Relaxed structures: YCo2Zn

Films of YCo2Zn with (11-20) faces were cut to different thicknesses. Each has the bulk's composition, and bare surfaces. Indices refer to the conventional cell of the ordered crystal (R3m). The in-plane lattice was held at the bulk's, and all atoms relaxed.

The (11-20) surface of YCo2Zn (R3m), 4.0 Å film, spin-polarized, relaxed in PBEsol:
8
Lattice="6.6196 0.0004 0 -1.8324 4.9614 0 0 0 14.9901" pbc="T T F"
Zn 4.32 0.621 6.137
Co -0.887 2.603 6.641
Co 0.286 4.501 6.701
Y 2.196 2.536 6.854
Y 6.422 0.056 8.136
Co 3.339 0.122 8.349
Co 4.512 2.02 8.289
Zn 0.094 3.102 8.854

The (11-20) surface of YCo2Zn (R3m), 6.0 Å film, spin-polarized, relaxed in PBEsol:
12
Lattice="6.6196 0.0004 0 -1.8324 4.9614 0 0 0 16.9801" pbc="T T F"
Zn 4.535 0.534 6.322
Co 5.221 2.954 6.62
Co 0.368 4.506 6.629
Y 2.343 2.473 6.655
Co 3.262 0.043 8.49
Co 4.5 1.971 8.49
Zn 0.162 2.899 8.49
Y 4.745 4.936 8.49
Y 2.343 2.473 10.326
Co 5.221 2.954 10.36
Co 0.368 4.506 10.351
Zn 4.535 0.534 10.658

The (11-20) surface of YCo2Zn (R3m), 8.0 Å film, spin-polarized, relaxed in PBEsol:
16
Lattice="6.6196 0.0004 0 -1.8324 4.9614 0 0 0 18.9702" pbc="T T F"
Zn 4.534 0.523 6.34
Y 2.373 2.474 6.649
Co 5.227 2.964 6.626
Co 0.355 4.497 6.596
Co 3.083 0.22 8.47
Co 4.535 1.966 8.485
Zn 0.199 2.942 8.477
Y 4.764 4.937 8.484
Zn 4.425 0.461 10.494
Y 2.371 2.456 10.486
Co 5.476 2.701 10.5
Co 0.309 4.446 10.485
Co 2.833 0.483 12.344
Y 4.767 4.955 12.321
Co 4.581 2.017 12.375
Zn 0.308 3.004 12.63
